Relaxed structures: RbAu

Films of RbAu with (110) faces were cut to different thicknesses. Each has the bulk's composition, and bare surfaces. The in-plane lattice was held at the bulk's, and all atoms relaxed.

RbAu (Pm-3m), relaxed in vdW-DF-C09 (SIESTA):
{"group": "Pm-3m", "cell": {"a": 3.969}, "sites": [["Au", "1b", 0.5, 0.5, 0.5], ["Rb", "1a", 0, 0, 0]]}

The (110) surface of RbAu (Pm-3m), 8.9 Å film, relaxed in PBE (our DFT code):
6
Lattice="4.1971 0 0 0 5.9357 0 0 0 18.9351" pbc="T T F"
Rb 0 2.968 6.537
Au 2.099 0 6.566
Rb 0 0 9.468
Au 2.099 2.968 9.468
Au 2.099 0 12.37
Rb 0 2.968 12.399

The (110) surface of RbAu (Pm-3m), 8.9 Å film, relaxed in vdW-DF-C09 (SIESTA):
6
Lattice="3.9696 0 0 0 5.6139 0 0 0 18.9351" pbc="T T F"
Rb 0 2.807 6.609
Au 1.985 0 6.739
Rb 0 0 9.468
Au 1.985 2.807 9.468
Au 1.985 0 12.196
Rb 0 2.807 12.326

The (110) surface of RbAu (Pm-3m), 11.9 Å film, relaxed in PBE (our DFT code):
8
Lattice="4.1971 0 0 0 5.9357 0 0 0 21.9027" pbc="T T F"
Rb 0 2.968 6.52
Au 2.099 0 6.603
Au 2.099 2.968 9.407
Rb 0 0 9.491
Rb 0 2.968 12.411
Au 2.099 0 12.496
Au 2.099 2.968 15.3
Rb 0 0 15.383

The (110) surface of RbAu (Pm-3m), 11.9 Å film, relaxed in vdW-DF-C09 (SIESTA):
8
Lattice="3.9696 0 0 0 5.6139 0 0 0 21.9027" pbc="T T F"
Rb 0 2.807 6.523
Au 1.985 0 7.097
Au 1.985 2.807 9.198
Rb 0 0 9.754
Rb 0 2.807 12.149
Au 1.985 0 12.705
Au 1.985 2.807 14.806
Rb 0 0 15.379

The (110) surface of RbAu (Pm-3m), 14.8 Å film, relaxed in PBE (our DFT code):
10
Lattice="4.1971 0 0 0 5.9357 0 0 0 24.8702" pbc="T T F"
Rb 0 2.968 6.531
Au 2.099 0 6.583
Au 2.099 2.968 9.438
Rb 0 0 9.475
Au 2.099 0 12.435
Rb 0 2.968 12.435
Rb 0 0 15.395
Au 2.099 2.968 15.432
Au 2.099 0 18.287
Rb 0 2.968 18.339

The (110) surface of RbAu (Pm-3m), 14.8 Å film, relaxed in vdW-DF-C09 (SIESTA):
10
Lattice="3.9696 0 0 0 5.6139 0 0 0 24.8702" pbc="T T F"
Rb 0 2.807 6.725
Au 1.985 0 6.964
Au 1.985 2.807 9.532
Rb 0 0 9.668
Au 1.985 0 12.435
Rb 0 2.807 12.435
Rb 0 0 15.202
Au 1.985 2.807 15.338
Au 1.985 0 17.907
Rb 0 2.807 18.146

The (110) surface of RbAu (Pm-3m), 17.8 Å film, relaxed in PBE (our DFT code):
12
Lattice="4.1971 0 0 0 5.9357 0 0 0 27.8378" pbc="T T F"
Rb 0 2.968 6.525
Au 2.099 0 6.594
Au 2.099 2.968 9.422
Rb 0 0 9.485
Rb 0 2.968 12.42
Au 2.099 0 12.467
Rb 0 0 15.418
Au 2.099 2.968 15.371
Au 2.099 0 18.415
Rb 0 2.968 18.353
Au 2.099 2.968 21.244
Rb 0 0 21.313

The (110) surface of RbAu (Pm-3m), 17.8 Å film, relaxed in vdW-DF-C09 (SIESTA):
12
Lattice="3.9696 0 0 0 5.6139 0 0 0 27.8378" pbc="T T F"
Rb 0 2.807 6.687
Au 1.985 0 7.247
Au 1.985 2.807 9.365
Rb 0 0 9.904
Rb 0 2.807 12.316
Au 1.985 0 12.831
Au 1.985 2.807 15.006
Rb 0 0 15.522
Rb 0 2.807 17.934
Au 1.985 0 18.473
Au 1.985 2.807 20.591
Rb 0 0 21.151
